Computed properties of SbTaBi2Cl2 (P-6m2)

This crystal was modelled from SbTaAs2Cl2 (P-6m2; itself made from NbSe2 by substitution) by replacing As by Bi.

Method
Structure relaxed by PBE+D3(BJ) in the program GPAW.

Computing times, on virtual CPUs of a shared server
Method | k-points | One run
PBE+D3(BJ) (GPAW) | 14×14×3 | 2.4 min on 2 CPUs
r2SCAN (VASP) | 14×14×3 | not given
One run is the wall time to compute the 6-atom cell from scratch, at fixed geometry with those k-points, plus any analysis of its bands, orbitals and charges, which differs between methods.

A machine-learned potential finds that this structure, once disturbed, distorts and gains at least 63 meV per atom. The density of states is a broadened average over interpolated bands, and can be 20% or more from the value at the Fermi level itself.

Structure
The crystal is hexagonal (P-6m2). Its primitive cell in JSON:
{"lattice_angstrom": [[3.3362, 0.0, 0.0], [-1.6681, 2.8892, 0.0], [0.0, 0.0, 14.8994]], "species": ["Cl", "Cl", "Bi", "Bi", "Sb", "Ta"], "fractional": [[0.3333, 0.6667, 0.8559], [0.3333, 0.6667, 0.1441], [0.6667, 0.3333, 0.3422], [0.6667, 0.3333, 0.6577], [0.0, 0.0, 0.0], [0.0, 0.0, 0.5]]}

Properties
Method | Formation energy (eV/atom) | Volume per atom (Å³) | Density of states at E_F (states/eV per atom)
PBE+D3(BJ) | −0.169 | 23.94 | 0.45

It has no band gap in PBE+D3(BJ), and the states at the Fermi level are mainly Ta d and Bi p.